Relaxed structures: IrMoO5

Biaxial strain was applied to IrMoO5 in the (001) plane. Positive strain is tensile. Indices refer to the conventional cell of the ordered crystal (Amm2). The atoms and the rest of the lattice relaxed, so that the only stress is the imposed one.

IrMoO5 (Amm2), -1.5% biaxial strain in the (001) plane, relaxed in PBE (VASP):
{"group": "Amm2", "cell": {"a": 3.727, "b": 3.885, "c": 12.553}, "sites": [["Ir", "2a", 0, 0, 0.1514], ["Mo", "2a", 0, 0, 0.8534], ["O", "2a", 0, 0, 0.3158], ["O", "2a", 0, 0, 0.6863], ["O", "2a", 0, 0, 0.9956], ["O", "2b", 0.5, 0, 0.1499], ["O", "2b", 0.5, 0, 0.8476]]}

IrMoO5 (Amm2), +3% biaxial strain in the (001) plane, other dimensions held, relaxed in PBE (VASP):
{"group": "Amm2", "cell": {"a": 3.898, "b": 4.062, "c": 12.473}, "sites": [["Ir", "2a", 0, 0, 0.1527], ["Mo", "2a", 0, 0, 0.8512], ["O", "2a", 0, 0, 0.3179], ["O", "2a", 0, 0, 0.6865], ["O", "2a", 0, 0, 0.9945], ["O", "2b", 0.5, 0, 0.15], ["O", "2b", 0.5, 0, 0.8473]]}
